Crystal record: Mo2VSe6 (C2/m)

This crystal was derived from Mo2VTe6 (C2/m) by replacing Te by Se.

Method
rev-vdW-DF2: plane-wave DFT (VASP), gave the structure
HSE06: hybrid DFT (VASP), at the rev-vdW-DF2 geometry
MGGAC: meta-GGA DFT (VASP), at the rev-vdW-DF2 geometry
r2SCAN+rVV10: meta-GGA DFT (VASP), relaxed for itself

Computing times, on virtual CPUs of a shared Intel Xeon server
Method | k-points | One run
rev-vdW-DF2 (VASP) | 9×4×9 | not given
MGGAC (VASP) | 9×4×9 | not given
r2SCAN+rVV10 (VASP) | 9×4×9 | not given
HSE06 (VASP) | 5×2×5 | not given
PBEsol+DMFT (w2dynamics) | 10×6×10 | 14 min on 16 CPUs
One run is the wall time to compute the 9-atom cell from scratch, at fixed geometry with those k-points, plus any analysis of its bands, orbitals and charges, which differs between methods. DMFT's k-points and times are for primitive cells, which can have fewer atoms, and one run covers its bands and all the iterations of its loop.

A machine-learned potential finds that this structure, once disturbed, distorts and gains at least 28 meV per atom. MGGAC is a meta-GGA whose exchange comes from a model hole and depends on the kinetic energy density alone. The density of states is a broadened average over interpolated bands, and can be 20% or more from the value at the Fermi level itself. The spins were started parallel, and another order may lie lower.

Properties
Formation energy (eV/atom): rev-vdW-DF2 gives −0.585, r2SCAN+rVV10 gives −0.671
Spin moment per atom (μB): rev-vdW-DF2 gives 0.04, HSE06 gives 0.12, MGGAC gives 0.09, r2SCAN+rVV10 gives 0.09
Volume per atom (Å³): rev-vdW-DF2 gives 20.74, r2SCAN+rVV10 gives 21.23
Density of states at E_F (states/eV per atom): rev-vdW-DF2 gives 0.41, MGGAC gives 0.27, r2SCAN+rVV10 gives 0.40

It has no band gap in rev-vdW-DF2, and the states at the Fermi level are mainly V d, Mo d and Se p. Dynamical mean-field theory (PBEsol+DMFT in w2dynamics; U = 3.2 eV and J = 0.53 eV on Mo d; U = 4.9 eV and J = 0.64 eV on V d; a static U of 3 eV on Se p) describes the paramagnet at 600 K. Such results depend on U and J, and some true Mott insulators stay metals. The paramagnet is a Fermi liquid. It has a mass enhancement of 1.5 and no large unscreened d moment.

Structure
data_Mo2VSe6
_symmetry_space_group_name_H-M 'C2/m'
_symmetry_Int_Tables_number 12
_cell_length_a 16.262
_cell_length_b 3.293
_cell_length_c 7.525
_cell_angle_alpha 90
_cell_angle_beta 112.08
_cell_angle_gamma 90
loop_
_atom_site_label
_atom_site_fract_x
_atom_site_fract_y
_atom_site_fract_z
V1 0 0 0
Mo1 0.3183 0 0.6304
Se1 0.1599 0 0.6039
Se2 0.1647 0 0.0913
Se3 0.5046 0 0.2483